Relaxed structures: GeSi2

In strained GeSi2, one Si atom in 36 (next to 1 Ge and 3 Si) was replaced by Co, Ga or As. All runs used one cell of 54 atoms, in which the atoms and the lattice normal to the strained plane relaxed.

GeSi2 (P-3m1), under -1.2% of biaxial strain in the (0001) plane ({111} on the underlying cubic axes), relaxed in PBEsol:
{"group": "P-3m1", "cell": {"a": 3.854, "c": 9.584}, "sites": [["Ge", "2d", "1/3", "2/3", 0.9537], ["Si", "2c", 0, 0, 0.3771], ["Si", "2d", "1/3", "2/3", 0.7038]]}

Co substituting for Si (next to 1 Ge and 3 Si) in GeSi2 (P-3m1), under -1.2% of biaxial strain in the (0001) plane ({111} on the underlying cubic axes), 1 in 36, relaxed in PBEsol:
{"group": "R3m", "cell": {"a": 11.563, "c": 28.715}, "sites": [["Co", "3a", 0, 0, 0.8785], ["Ge", "3a", 0, 0, 0.1269], ["Ge", "3a", 0, 0, 0.4603], ["Ge", "3a", 0, 0, 0.8007], ["Ge", "9b", 0.109, 0.2179, 0.7623], ["Ge", "9b", 0.1104, 0.5552, 0.0954], ["Ge", "9b", 0.1107, 0.5553, 0.7619], ["Ge", "18c", 0.0006, 0.3348, 0.4605], ["Si", "3a", 0, 0, 0.2102], ["Si", "3a", 0, 0, 0.5436], ["Si", "9b", 0.1108, 0.2216, 0.0119], ["Si", "9b", 0.1109, 0.5555, 0.3452], ["Si", "9b", 0.111, 0.5555, 0.0121], ["Si", "9b", 0.2082, 0.1041, 0.902], ["Si", "9b", 0.2211, 0.1105, 0.9844], ["Si", "9b", 0.2218, 0.4436, 0.9031], ["Si", "9b", 0.2219, 0.1109, 0.6517], ["Si", "9b", 0.222, 0.444, 0.2365], ["Si", "9b", 0.222, 0.4441, 0.9851], ["Si", "18c", 0.0036, 0.3358, 0.5437]]}

Ga substituting for Si (next to 1 Ge and 3 Si) in GeSi2 (P-3m1), under -1.2% of biaxial strain in the (0001) plane ({111} on the underlying cubic axes), 1 in 36, relaxed in PBEsol:
{"group": "R3m", "cell": {"a": 11.563, "c": 28.815}, "sites": [["Ga", "3a", 0, 0, 0.878], ["Ge", "3a", 0, 0, 0.1267], ["Ge", "3a", 0, 0, 0.4601], ["Ge", "3a", 0, 0, 0.7945], ["Ge", "9b", 0.1099, 0.2199, 0.7618], ["Ge", "9b", 0.1107, 0.5553, 0.0954], ["Ge", "9b", 0.1107, 0.5554, 0.7619], ["Ge", "18c", 0.0004, 0.3343, 0.4603], ["Si", "3a", 0, 0, 0.21], ["Si", "3a", 0, 0, 0.5434], ["Si", "9b", 0.1108, 0.2216, 0.0119], ["Si", "9b", 0.1109, 0.5554, 0.3457], ["Si", "9b", 0.111, 0.5555, 0.0122], ["Si", "9b", 0.2213, 0.4426, 0.5703], ["Si", "9b", 0.2215, 0.443, 0.6518], ["Si", "9b", 0.2219, 0.4438, 0.2365], ["Si", "9b", 0.2219, 0.4438, 0.9033], ["Si", "9b", 0.2219, 0.111, 0.6519], ["Si", "9b", 0.2221, 0.4442, 0.9852], ["Si", "18c", 0.0006, 0.3345, 0.2102]]}

As substituting for Si (next to 1 Ge and 3 Si) in GeSi2 (P-3m1), under -1.2% of biaxial strain in the (0001) plane ({111} on the underlying cubic axes), 1 in 36, relaxed in PBEsol:
{"group": "R3m", "cell": {"a": 11.563, "c": 28.842}, "sites": [["As", "3a", 0, 0, 0.8757], ["Ge", "3a", 0, 0, 0.1269], ["Ge", "3a", 0, 0, 0.46], ["Ge", "3a", 0, 0, 0.789], ["Ge", "9b", 0.1075, 0.5538, 0.4286], ["Ge", "9b", 0.1109, 0.2218, 0.4287], ["Ge", "9b", 0.111, 0.2219, 0.0958], ["Ge", "18c", 0.0009, 0.3341, 0.1267], ["Si", "3a", 0, 0, 0.2099], ["Si", "3a", 0, 0, 0.543], ["Si", "9b", 0.1105, 0.5553, 0.6794], ["Si", "9b", 0.111, 0.2221, 0.6787], ["Si", "9b", 0.111, 0.2221, 0.3458], ["Si", "9b", 0.2192, 0.4385, 0.5712], ["Si", "9b", 0.2212, 0.1106, 0.9859], ["Si", "9b", 0.2215, 0.1108, 0.5704], ["Si", "9b", 0.2219, 0.111, 0.2371], ["Si", "9b", 0.222, 0.111, 0.3188], ["Si", "9b", 0.2221, 0.4441, 0.3187], ["Si", "18c", 0.0001, 0.3323, 0.2096]]}
